Orthorhombic Ni2CuIn3 from first principles

Ni2CuIn3 was built from Ni2AuIn3 (Cmmm; itself made from NiIn by substitution) by replacing Au by Cu.

How was it computed?
r2SCAN: meta-GGA DFT (VASP), gave the structure
PBEsol: plane-wave DFT (GPAW), relaxed for itself
PET-OMat-S: machine-learned potential, relaxed for itself
LDA: plane-wave DFT (VASP), relaxed for itself

Computing times, on virtual CPUs of a shared Intel Xeon server
Method | k-points | One run
r2SCAN (VASP) | 7×7×8 | not given
PBEsol (GPAW) | 7×7×8 | 2.1 min on 4 CPUs
LDA (VASP) | 7×7×8 | not given
rSCAN (VASP) | 7×7×8 | not given
PET-OMat-S | n/a | under 1 s on 1 CPU
One run is the wall time to compute the 6-atom cell from scratch, at fixed geometry with those k-points, plus any analysis of its bands, orbitals and charges, which differs between methods.

The properties listed below are for a state with no moment on Ni. The density of states is a broadened average over interpolated bands, and can be 20% or more from the value at the Fermi level itself.

Where are the atoms?
The crystal is orthorhombic (Cmmm). Its primitive cell in JSON:
{"lattice_angstrom": [[2.6699, -4.4622, 0.0], [2.6699, 4.4622, 0.0], [0.0, 0.0, 4.3909]], "species": ["Ni", "Ni", "In", "In", "In", "Cu"], "fractional": [[0.5, 0.0, 0.0], [0.0, 0.5, 0.0], [0.6765, 0.3235, 0.5], [0.3235, 0.6765, 0.5], [0.0, 0.0, 0.0], [0.5, 0.5, 0.0]]}

What is known of its stability?
At 0 K, PET-OMat-S finds no imaginary vibration in a supercell of 48 atoms.

What does the calculation predict?
Method | Formation energy (eV/atom) | Volume per atom (Å³) | Bulk modulus (GPa) | Density of states at E_F (states/eV per atom)
r2SCAN | −0.187 | 17.44 | n/a | 0.41
PBEsol | −0.182 | 17.08 | n/a | 0.43
PET-OMat-S | −0.136 | 17.96 | 92 | n/a
LDA | −0.195 | 16.58 | n/a | 0.41

It has no band gap in r2SCAN.